Relaxed structures: Ti4N2PSb

One point defect at a time was put into Ti4N2PSb: Sb-on-P antisite; Sb vacancy; Ti-on-Sb antisite. The perfect cell has 32 atoms. Its lattice was held, and the atoms relaxed.

Ti4N2PSb (P-6m2), relaxed in r2SCAN:
{"group": "P-6m2", "cell": {"a": 3.202, "c": 11.988}, "sites": [["N", "2i", "2/3", "1/3", 0.2669], ["P", "1d", "1/3", "2/3", 0.5], ["Sb", "1a", 0, 0, 0], ["Ti", "2g", 0, 0, 0.359], ["Ti", "2h", "1/3", "2/3", 0.1808]]}

Ti4N2PSb (P-6m2), relaxed in PBEsol:
{"group": "P-6m2", "cell": {"a": 3.158, "c": 12.012}, "sites": [["N", "2i", "2/3", "1/3", 0.2672], ["P", "1d", "1/3", "2/3", 0.5], ["Sb", "1a", 0, 0, 0], ["Ti", "2g", 0, 0, 0.3587], ["Ti", "2h", "1/3", "2/3", 0.1814]]}

A neutral Sb-on-P antisite in Ti4N2PSb (P-6m2), 32-atom cell, relaxed in r2SCAN:
{"group": "P-6m2", "cell": {"a": 6.403, "c": 11.988}, "sites": [["N", "2i", "2/3", "1/3", 0.2585], ["N", "6n", 0.1673, 0.3347, 0.2629], ["P", "3k", 0.5023, 0.0046, 0.5], ["Sb", "1b", 0, 0, 0.5], ["Sb", "1c", "1/3", "2/3", 0], ["Sb", "3j", 0.3325, 0.1663, 0], ["Ti", "2g", 0, 0, 0.1783], ["Ti", "2h", "1/3", "2/3", 0.3575], ["Ti", "6n", 0.0031, 0.5016, 0.1764], ["Ti", "6n", 0.3462, 0.1731, 0.3489]]}

A neutral Sb-on-P antisite in Ti4N2PSb (P-6m2), 32-atom cell, relaxed in PBEsol:
{"group": "P-6m2", "cell": {"a": 6.315, "c": 12.012}, "sites": [["N", "2i", "2/3", "1/3", 0.2584], ["N", "6n", 0.1673, 0.3346, 0.2635], ["P", "3k", 0.5026, 0.0052, 0.5], ["Sb", "1b", 0, 0, 0.5], ["Sb", "1c", "1/3", "2/3", 0], ["Sb", "3j", 0.3327, 0.1664, 0], ["Ti", "2g", 0, 0, 0.1793], ["Ti", "2h", "1/3", "2/3", 0.3574], ["Ti", "6n", 0.0034, 0.5017, 0.1775], ["Ti", "6n", 0.3459, 0.173, 0.3486]]}

A neutral Sb vacancy in Ti4N2PSb (P-6m2), 32-atom cell, relaxed in r2SCAN:
{"group": "P-6m2", "cell": {"a": 6.403, "c": 11.988}, "sites": [["N", "2h", "1/3", "2/3", 0.265], ["N", "6n", 0.3329, 0.1665, 0.2673], ["P", "1f", "2/3", "1/3", 0.5], ["P", "3k", 0.1662, 0.3324, 0.5], ["Sb", "3j", 0.5007, 0.0013, 0], ["Ti", "2g", 0, 0, 0.3586], ["Ti", "2i", "2/3", "1/3", 0.1833], ["Ti", "6n", 0.0004, 0.5002, 0.3605], ["Ti", "6n", 0.1666, 0.3333, 0.1815]]}

A neutral Sb vacancy in Ti4N2PSb (P-6m2), 32-atom cell, relaxed in PBEsol:
{"group": "P-6m2", "cell": {"a": 6.315, "c": 12.012}, "sites": [["N", "2h", "1/3", "2/3", 0.2652], ["N", "6n", 0.3325, 0.1662, 0.2671], ["P", "1f", "2/3", "1/3", 0.5], ["P", "3k", 0.1663, 0.3326, 0.5], ["Sb", "3j", 0.5004, 0.0009, 0], ["Ti", "2g", 0, 0, 0.3584], ["Ti", "2i", "2/3", "1/3", 0.1831], ["Ti", "6n", 0.0003, 0.5001, 0.3599], ["Ti", "6n", 0.1671, 0.3342, 0.1814]]}

A neutral Ti-on-Sb antisite in Ti4N2PSb (P-6m2), 32-atom cell, relaxed in r2SCAN:
{"group": "P-6m2", "cell": {"a": 6.403, "c": 11.988}, "sites": [["N", "2h", "1/3", "2/3", 0.2696], ["N", "6n", 0.3357, 0.1679, 0.2703], ["P", "1f", "2/3", "1/3", 0.5], ["P", "3k", 0.1658, 0.3315, 0.5], ["Sb", "3j", 0.002, 0.501, 0], ["Ti", "1a", 0, 0, 0], ["Ti", "2g", 0, 0, 0.3616], ["Ti", "2i", "2/3", "1/3", 0.1842], ["Ti", "6n", 0.0011, 0.5005, 0.3622], ["Ti", "6n", 0.1637, 0.3274, 0.1848]]}

A neutral Ti-on-Sb antisite in Ti4N2PSb (P-6m2), 32-atom cell, relaxed in PBEsol:
{"group": "P-6m2", "cell": {"a": 6.315, "c": 12.012}, "sites": [["N", "2g", 0, 0, 0.2694], ["N", "6n", 0.0016, 0.5008, 0.2698], ["P", "1d", "1/3", "2/3", 0.5], ["P", "3k", 0.335, 0.1675, 0.5], ["Sb", "3j", 0.1658, 0.3316, 0], ["Ti", "1e", "2/3", "1/3", 0], ["Ti", "2h", "1/3", "2/3", 0.1844], ["Ti", "2i", "2/3", "1/3", 0.361], ["Ti", "6n", 0.1662, 0.3324, 0.3616], ["Ti", "6n", 0.3374, 0.1687, 0.1844]]}
